Relaxed structures: GeSi15

One point defect at a time was put into GeSi15: Si vacancy (site 3 of 11); Si vacancy (site 7 of 11); Si vacancy (site 10 of 11). The perfect cell has 32 atoms. Its lattice was held, and the atoms relaxed.

GeSi15 (Pmm2), relaxed in PBEsol (our DFT code):
{"group": "Pmm2", "cell": {"a": 3.856, "b": 7.711, "c": 10.871}, "sites": [["Ge", "1b", 0, 0.5, 0.3749], ["Si", "1a", 0, 0, 0.375], ["Si", "1a", 0, 0, 0.8751], ["Si", "1b", 0, 0.5, 0.8749], ["Si", "1c", 0.5, 0, 0.2501], ["Si", "1c", 0.5, 0, 0.7511], ["Si", "1d", 0.5, 0.5, 0.2463], ["Si", "1d", 0.5, 0.5, 0.75], ["Si", "2g", 0, 0.2468, 0.5018], ["Si", "2g", 0, 0.2496, 0.9995], ["Si", "2h", 0.5, 0.249, 0.124], ["Si", "2h", 0.5, 0.249, 0.626]]}

GeSi15 (Pmm2), relaxed in r2SCAN (VASP):
{"group": "Pmm2", "cell": {"a": 3.859, "b": 7.717, "c": 10.889}, "sites": [["Ge", "1b", 0, 0.5, 0.3749], ["Si", "1a", 0, 0, 0.3751], ["Si", "1a", 0, 0, 0.8751], ["Si", "1b", 0, 0.5, 0.8749], ["Si", "1c", 0.5, 0, 0.2501], ["Si", "1c", 0.5, 0, 0.751], ["Si", "1d", 0.5, 0.5, 0.2463], ["Si", "1d", 0.5, 0.5, 0.75], ["Si", "2g", 0, 0.2468, 0.5018], ["Si", "2g", 0, 0.2496, 0.9995], ["Si", "2h", 0.5, 0.249, 0.6259], ["Si", "2h", 0.5, 0.2491, 0.124]]}

A neutral Si vacancy (site 3 of 11) in GeSi15 (Pmm2), 32-atom cell, relaxed in PBEsol (our DFT code):
31
Lattice="7.7114 0 0 3.8557 -7.7108 0 -3.8557 0 -10.8713" pbc="T T T"
Si 0 -5.785 -9.53
Si 3.856 -5.797 -9.542
Si 0 -1.91 -9.521
Si 3.856 -1.918 -9.523
Si 0 -3.844 -8.178
Si 3.856 -3.833 -8.16
Si 3.856 -7.707 -8.132
Si 3.856 -0.016 -8.123
Ge 1.908 -3.787 -6.73
Ge 5.804 -3.787 -6.73
Si -1.918 -0.026 -6.743
Si 1.918 -0.026 -6.743
Si 1.929 -5.794 -5.417
Si 5.783 -5.794 -5.417
Si 1.81 -1.866 -5.233
Si 5.901 -1.866 -5.233
Si 3.856 -5.861 -4.071
Si 7.711 -5.743 -4.07
Si 3.856 -1.918 -4.063
Si 0 -0.253 -2.928
Si 7.711 -3.722 -2.813
Si 7.711 -7.699 -2.692
Si 3.856 -3.882 -2.718
Si 1.904 -3.835 -1.404
Si 5.808 -3.835 -1.404
Si 1.869 -0.04 -1.441
Si 5.843 -0.04 -1.441
Si 5.774 -5.804 -0.052
Si 9.648 -5.804 -0.052
Si 1.933 -1.922 -0.014
Si 5.779 -1.922 -0.014

A neutral Si vacancy (site 3 of 11) in GeSi15 (Pmm2), 32-atom cell, relaxed in r2SCAN (VASP):
31
Lattice="7.7172 0 0 3.8586 -7.7167 0 -3.8586 0 -10.8889" pbc="T T T"
Si 0 -5.776 -9.559
Si 3.859 -5.813 -9.561
Si 0 -1.916 -9.519
Si 3.859 -1.92 -9.541
Si 7.717 -7.71 -8.174
Si 0 -3.853 -8.188
Si 3.859 -3.859 -8.211
Si 3.859 -7.715 -8.142
Ge 1.933 -3.838 -6.775
Ge 5.784 -3.838 -6.775
Si -1.941 -0.003 -6.78
Si 1.941 -0.003 -6.78
Si 1.928 -5.807 -5.414
Si 5.789 -5.807 -5.414
Si 1.978 -1.891 -5.38
Si 5.739 -1.891 -5.38
Si 3.859 -5.879 -4.069
Si 7.717 -5.72 -4.066
Si 3.859 -1.923 -4.014
Si 7.717 -3.722 -2.766
Si 0 -0.185 -2.807
Si 7.717 -7.678 -2.694
Si 3.859 -3.904 -2.71
Si 1.911 -3.839 -1.387
Si 5.807 -3.839 -1.387
Si 1.897 -0.028 -1.402
Si 5.82 -0.028 -1.402
Si 5.784 -5.797 -0.038
Si 9.65 -5.797 -0.038
Si 1.942 -1.925 0
Si 5.776 -1.925 0

A neutral Si vacancy (site 7 of 11) in GeSi15 (Pmm2), 32-atom cell, relaxed in PBEsol (our DFT code):
{"group": "Fmm2", "cell": {"a": 7.711, "b": 15.422, "c": 21.743}, "sites": [["Ge", "4a", 0, 0, 0.1873], ["Ge", "4a", 0, 0, 0.688], ["Si", "4a", 0, 0, 0.4385], ["Si", "8b", 0.25, 0.25, 0.1231], ["Si", "8b", 0.25, 0.25, 0.3756], ["Si", "8c", 0, 0.1125, 0.9933], ["Si", "8c", 0, 0.1256, 0.2519], ["Si", "8c", 0, 0.1265, 0.7519], ["Si", "8c", 0, 0.1271, 0.5002], ["Si", "8c", 0, 0.2454, 0.9376], ["Si", "8c", 0, 0.2494, 0.6869], ["Si", "8d", 0.2411, 0, 0.8815], ["Si", "8d", 0.2488, 0, 0.6229], ["Si", "16e", 0.2449, 0.1237, 0.0594], ["Si", "16e", 0.249, 0.1231, 0.8153]]}

A neutral Si vacancy (site 10 of 11) in GeSi15 (Pmm2), 32-atom cell, relaxed in PBEsol (our DFT code):
31
Lattice="7.7114 0 0 3.8557 -7.7108 0 -3.8557 0 -10.8713" pbc="T T T"
Si 0.094 -1.885 -9.683
Si 3.762 -1.885 -9.683
Si -0.001 -5.777 -9.526
Si 3.857 -5.777 -9.526
Si 0.019 -3.792 -8.263
Si 3.837 -3.792 -8.263
Si 0.008 -0.019 -8.198
Si 3.847 -0.019 -8.198
Si 5.784 -7.705 -6.812
Ge 1.928 -3.845 -6.816
Ge 5.784 -3.832 -6.832
Si -1.928 -0.01 -6.816
Si 1.928 -5.798 -5.407
Si 5.784 -5.815 -5.393
Si 1.928 -1.894 -5.422
Si 5.784 -1.9 -5.417
Si 0.006 -1.918 -4.06
Si 3.85 -1.918 -4.06
Si 3.848 -5.808 -4.019
Si 7.719 -5.808 -4.019
Si 3.88 -3.834 -2.674
Si 7.687 -3.834 -2.674
Si -0.057 -0.04 -2.628
Si 3.913 -0.04 -2.628
Si 5.784 -7.697 -1.374
Si 1.928 -3.888 -1.36
Si 5.784 -3.718 -1.266
Si 5.784 -0.255 -1.15
Si 9.639 -5.864 -0.005
Si 5.784 -5.735 -0.005
Si 1.928 -1.926 -0.016

A neutral Si vacancy (site 10 of 11) in GeSi15 (Pmm2), 32-atom cell, relaxed in r2SCAN (VASP):
31
Lattice="7.7172 0 0 3.8586 -7.7167 0 -3.8586 0 -10.8889" pbc="T T T"
Si 0 -5.79 -9.556
Si 3.859 -5.79 -9.556
Si -0.091 -1.908 -9.554
Si 3.95 -1.908 -9.554
Si 3.844 -7.711 -8.185
Si 7.732 -7.711 -8.185
Si -0.01 -3.845 -8.238
Si 3.869 -3.845 -8.238
Si 1.929 -7.703 -6.788
Si 5.788 -7.715 -6.828
Ge 1.929 -3.855 -6.833
Ge 5.788 -3.866 -6.795
Si 1.929 -1.902 -5.452
Si 1.929 -5.789 -5.401
Si 5.788 -5.838 -5.394
Si 5.788 -1.903 -5.423
Si 0.015 -1.923 -4.083
Si 3.843 -1.923 -4.083
Si 3.855 -5.801 -4.038
Si 7.721 -5.801 -4.038
Si 3.879 -3.838 -2.698
Si 7.697 -3.838 -2.698
Si -0.031 -0.03 -2.676
Si 3.889 -0.03 -2.676
Si 5.788 -7.67 -1.382
Si 1.929 -3.91 -1.378
Si 5.788 -3.695 -1.317
Si 5.788 -0.204 -1.277
Si 1.929 -1.926 -0.077
Si 9.646 -5.888 -0.017
Si 5.788 -5.702 -0.019
